Relaxed structures: Ga2Al2N3As

One point defect at a time was put into Ga2Al2N3As: Ga-on-Al antisite (4-fold site); Al-on-As antisite; Ga vacancy (next to 4 N). The perfect cell has 32 atoms. Its lattice was held, and the atoms relaxed.

A neutral Ga-on-Al antisite (4-fold site) in Ga2Al2N3As (P3m1), 32-atom cell, relaxed in PBE (VASP):
{"group": "P3m1", "cell": {"a": 6.607, "c": 11.474}, "sites": [["Al", "1a", 0, 0, 0.9608], ["Al", "3d", 0.0012, 0.5006, 0.5174], ["Al", "3d", 0.5003, 0.0006, 0.9544], ["As", "1a", 0, 0, 0.189], ["As", "3d", 0.5036, 0.0071, 0.1707], ["Ga", "1a", 0, 0, 0.5145], ["Ga", "1c", "2/3", "1/3", 0.2979], ["Ga", "1c", "2/3", "1/3", 0.7359], ["Ga", "3d", 0.1664, 0.3329, 0.7384], ["Ga", "3d", 0.1752, 0.3504, 0.2957], ["N", "1a", 0, 0, 0.6878], ["N", "1c", "2/3", "1/3", 0.4724], ["N", "1c", "2/3", "1/3", 0.9106], ["N", "3d", 0.0009, 0.5004, 0.6844], ["N", "3d", 0.1662, 0.3324, 0.9141], ["N", "3d", 0.1717, 0.3434, 0.4685]]}

A neutral Al-on-As antisite in Ga2Al2N3As (P3m1), 32-atom cell, relaxed in PBE (VASP):
{"group": "P3m1", "cell": {"a": 6.607, "c": 11.474}, "sites": [["Al", "1a", 0, 0, 0.1578], ["Al", "1a", 0, 0, 0.5206], ["Al", "1a", 0, 0, 0.9441], ["Al", "3d", 0.0014, 0.5007, 0.9562], ["Al", "3d", 0.5007, 0.0015, 0.5168], ["As", "3d", 0.0126, 0.5063, 0.1798], ["Ga", "1c", "2/3", "1/3", 0.2907], ["Ga", "1c", "2/3", "1/3", 0.7386], ["Ga", "3d", 0.1505, 0.301, 0.3043], ["Ga", "3d", 0.1685, 0.337, 0.7351], ["N", "1a", 0, 0, 0.6871], ["N", "1c", "2/3", "1/3", 0.4662], ["N", "1c", "2/3", "1/3", 0.9144], ["N", "3d", 0.1676, 0.3353, 0.4761], ["N", "3d", 0.1692, 0.3384, 0.9087], ["N", "3d", 0.5015, 0.003, 0.6832]]}

A neutral Ga vacancy (next to 4 N) in Ga2Al2N3As (P3m1), 32-atom cell, relaxed in PBE (VASP):
{"group": "P3m1", "cell": {"a": 6.607, "c": 11.474}, "sites": [["Al", "1b", "1/3", "2/3", 0.5175], ["Al", "1b", "1/3", "2/3", 0.9426], ["Al", "3d", 0.3141, 0.157, 0.8875], ["Al", "3d", 0.3264, 0.1632, 0.5398], ["As", "1b", "1/3", "2/3", 0.189], ["As", "3d", 0.3242, 0.1621, 0.1789], ["Ga", "1a", 0, 0, 0.3161], ["Ga", "3d", 0.0066, 0.5033, 0.729], ["Ga", "3d", 0.5091, 0.0182, 0.3121], ["N", "1a", 0, 0, 0.4855], ["N", "1a", 0, 0, 0.9242], ["N", "1b", "1/3", "2/3", 0.6792], ["N", "3d", 0.0062, 0.5031, 0.904], ["N", "3d", 0.3394, 0.1697, 0.7025], ["N", "3d", 0.5015, 0.003, 0.4825]]}
